Monoclinic AsCl5 from first principles

This crystal was derived from AsBr5 (C2/m; itself made from PCl5 by substitution) by replacing Br by Cl.

Method
The geometry is from r2SCAN+D3(BJ) (VASP, 450 eV cutoff) under symmetry constraints. Single-point runs followed with G0W0@r2SCAN (VASP) and the hybrid HSE06+D3(BJ) (VASP). Values from rev-vdW-DF2 (VASP) follow a separate relaxation.

Computing times, on virtual CPUs of a shared AMD EPYC server
Method | k-points | One run
r2SCAN+D3(BJ) (VASP) | 3×3×3 | not given
r2SCAN+D3(BJ) (GPAW) | 3×3×3 | 34 min on 8 CPUs
rev-vdW-DF2 (VASP) | 3×3×3 | not given
r2SCAN (VASP) | 3×3×3 | not given
HSE06+D3(BJ) (VASP) | 2×2×2 | not given
N12-SX (VASP) | 2×2×2 | not given
G0W0@r2SCAN (VASP) | 2×2×2 | not given
evGW@r2SCAN (VASP) | 2×2×2 | not given
One run is the wall time to compute the 18-atom cell from scratch, at fixed geometry with those k-points, plus any analysis of its bands, orbitals and charges, which differs between methods.

The G0W0@r2SCAN gap is rough, as its basis and k-mesh aren't fully converged.

Structure
data_AsCl5
_symmetry_space_group_name_H-M 'C2/m'
_symmetry_Int_Tables_number 12
_cell_length_a 15.777
_cell_length_b 7.883
_cell_length_c 8.885
_cell_angle_alpha 90
_cell_angle_beta 121.61
_cell_angle_gamma 90
loop_
_atom_site_label
_atom_site_fract_x
_atom_site_fract_y
_atom_site_fract_z
As1 0.7249 0 0.2177
As2 0 0.5 0.5
Cl1 0.3414 0 0.4421
Cl2 0.4585 0.2021 0.2939
Cl3 0.1508 0 0.5247
Cl4 0.1365 0.2817 0.1615
Cl5 0.7774 0 0.0446
Cl6 0 0 0

Properties
Property | r2SCAN+D3(BJ) | G0W0@r2SCAN | rev-vdW-DF2 | HSE06+D3(BJ)
Band gap (eV) | 1.47 | 2.87 | 0.81 | 2.20
Formation energy (eV/atom) | −0.627 | n/a | −0.578 | n/a
Volume per atom (Å³) | 26.14 | n/a | 26.35 | n/a
Harmonic-mean electron mass (m_e) | 0.524 | n/a | 0.465 | n/a

In r2SCAN+D3(BJ) the gap is indirect; the valence edge is mainly Cl p; the conduction edge is mainly Cl p and As s. evGW@r2SCAN tends to overestimate gaps. The self-consistent evGW@r2SCAN in the program VASP gives a band gap of 3.64 eV.